Crystal record: Ag2CeYSe4 (C2/m)

Ag2CeYSe4 was built from Na2CeYSe4 (C2/m; itself made from NaCeS2 by substitution) by replacing Na by Ag.

How was it computed?
The DFT code relaxed the cell in PBEsol, with the DFT code's soft PAW datasets, plane waves to 420 eV, Gaussian smearing of 0.1 eV. A copy was also relaxed with the machine-learned potential MACE-MPA-0.

Computing times, on virtual CPUs of a shared Intel Xeon (Granite Rapids) server
Method | k-points | One run
PBEsol | 9×9×5 | 87 s on 8 CPUs
HSE06 | 5×5×3 | 5.1 min on 8 CPUs
MACE-MPA-0 | n/a | under 1 s on 1 CPU
One run is the wall time to compute the 8-atom cell from scratch, at fixed geometry with those k-points, plus any analysis of its bands, orbitals and charges, which differs between methods.

Bulk Ag2CeYSe4 was computed with parallel spins. At its relaxed geometry under PBEsol, the lower of two antiparallel starts ends within 15 meV per magnetic atom, so the true order is left open.

Where are the atoms?
The crystal is monoclinic (C2/m). Its primitive cell in POSCAR format:
Ag2CeYSe4
1.0
6.2609 -2.0988 -0.0742
6.2609 2.0988 -0.0742
-1.2874 0 7.1474
Ag Se Y Ce
2 4 1 1
Direct
0.2332 0.2332 0.7395
0.7668 0.7668 0.2605
0.87 0.87 0.6346
0.6273 0.6273 0.8847
0.3727 0.3727 0.1153
0.13 0.13 0.3654
0 0 0
0.5 0.5 0.5

Ce has 6 Se at 2.93 to 2.94 Å; Y has 6 Se at 2.84 to 2.85 Å; Ag has 6 Se at 2.78 to 2.95 Å.

What does the calculation predict?
Method | Formation energy (eV/atom) | Spin moment per atom (μB) | Volume per atom (Å³) | Bulk modulus (GPa)
PBEsol | −1.102 | 0.12 | 23.43 | n/a
MACE-MPA-0 | −1.150 | n/a | 25.06 | 49

It has no band gap in PBEsol. r2SCAN in a DFT program has no result, as it didn't converge within the allowed steps.

What is known of its stability?
At 0 K, MACE-MPA-0 finds a vibration that is very soft or unstable.